Computed properties of HfNb5C3N3 (Cm)

This crystal was built from HfTi5C3N3 (Cm; itself made from TiN by substitution) by replacing Ti by Nb.

r2SCAN: meta-GGA DFT (VASP), gave the structure
PBEsol: plane-wave DFT (VASP), relaxed for itself
PET-OMAD-S: machine-learned potential, relaxed for itself

Computing times, on virtual CPUs of a shared Intel Xeon server
Method | k-points | One run
r2SCAN (VASP) | 10×5×10 | 3.8 min on 8 CPUs
PBEsol (VASP) | 10×5×10 | 2.5 min on 8 CPUs
SCAN (VASP) | 10×5×10 | 5.3 min on 6 CPUs
PET-OMAD-S | n/a | under 1 s on 1 CPU
One run is the wall time to compute the 12-atom cell from scratch, at fixed geometry with those k-points, plus any analysis of its bands, orbitals and charges, which differs between methods.

The formation energy's elemental references include diamond-cubic C. The density of states is a broadened average over interpolated bands, and can be 20% or more from the value at the Fermi level itself.

The crystal is monoclinic (Cm). Its primitive cell in fractional coordinates:
a, b, c = 3.153, 6.343, 7.092 Å; α, β, γ = 103°, 102.84°, 90°
C 0.167 0.0831 0.3341
C 0.8345 0.9186 0.6691
C 0.5007 0.7507 0.0013
N 0.1636 0.5773 0.3272
N 0.8309 0.4186 0.6619
N 0.5044 0.2572 0.0088
Nb 0.0016 0.9907 0.0032
Nb 0.9893 0.5084 0.9786
Nb 0.6726 0.3265 0.3452
Nb 0.3308 0.1547 0.6615
Nb 0.3389 0.6839 0.6779
Hf 0.6656 0.8303 0.3313

At 0 K, PET-OMAD-S finds no imaginary vibration in a supercell of 24 atoms.

Property | r2SCAN | PBEsol | PET-OMAD-S
Formation energy (eV/atom) | −1.074 | −1.043 | −1.042
Volume per atom (Å³) | 11.21 | 10.97 | 10.98
Bulk modulus (GPa) | n/a | n/a | 275
Density of states within 0.4 eV of E_F (states/eV per atom) | 0.34 | 0.36 | n/a

It has no band gap in r2SCAN, and the states at the Fermi level are mainly Nb d.